MoNi2 (C2/c)

The starting structure is a calculated one from the Alexandria database (agm002112275).

The DFT code relaxed the cell in PBEsol, with the DFT code's soft PAW datasets, plane waves to 420 eV, Gaussian smearing of 0.1 eV. A copy was also relaxed with the machine-learned potential MACE-MPA-0.

Computing times, on virtual CPUs of a shared AMD EPYC server
Method | k-points | One run
PBEsol | 11×11×10 | 88 s on 1 CPU
r2SCAN+rVV10 | 11×11×10 | 77 s on 1 CPU
HSE06 | 9×9×8 | 54 s on 8 CPUs
MACE-MPA-0 | n/a | under 1 s on 1 CPU
One run is the wall time to compute the 6-atom cell from scratch, at fixed geometry with those k-points, plus any analysis of its bands, orbitals and charges, which differs between methods.

The properties listed below are for a state with no moment on Ni. The plasma energy is the unscreened one, from the bands' slopes on the Fermi surface, which was sampled on a fine grid of its own, and not on the k-mesh. It is not the plasmon's energy, which is shifted by transitions between bands. Among metals that have been measured, Drude fits to optical data mostly come within 10% of such values for simple and noble metals. They are up to about 40% lower for transition metals and their compounds, and lower still for strongly correlated ones. The mean over directions is a root mean square. The resistivity is only the part that phonons cause in a perfect, ordered crystal, by the Boltzmann equation with harmonic phonons and no thermal expansion. In tests, half of 74 compounds measured 1.1 to 2 times r2SCAN's value, or 1.2 to 2.1 times PBEsol's, in part from their defects. A quarter measured more, carbides often several times as much, and a few about a third less than was computed. The mean over directions is the inverse of the mean conductivity, and is near a polycrystal's value.

The crystal is monoclinic (C2/c). Its primitive cell in JSON:
{"lattice_angstrom": [[3.8843, -2.1913, 0.004], [3.8843, 2.1913, 0.004], [-2.6153, 0.0, 4.1975]], "species": ["Ni", "Ni", "Ni", "Ni", "Mo", "Mo"], "fractional": [[0.7357, 0.5936, 0.7503], [0.2643, 0.4064, 0.2497], [0.4064, 0.2643, 0.7497], [0.5936, 0.7357, 0.2503], [0.9257, 0.0743, 0.25], [0.0743, 0.9257, 0.75]]}

Property | PBEsol | MACE-MPA-0
Formation energy (eV/atom) | −0.054 | −0.031
Volume per atom (Å³) | 11.92 | 12.51
Resistivity from phonons at 300 K (mean over directions), in μΩ cm | 27.4 | n/a
Drude plasma energy (mean over directions), in eV | 3.89 | n/a

It has no band gap in PBEsol, and the states at the Fermi level are mainly Ni d and Mo d. It has none in HSE06 either. The force field EAM has no result, as it relaxes the crystal to another structure.

At 0 K, PBEsol finds no imaginary vibration in a supercell of 288 atoms.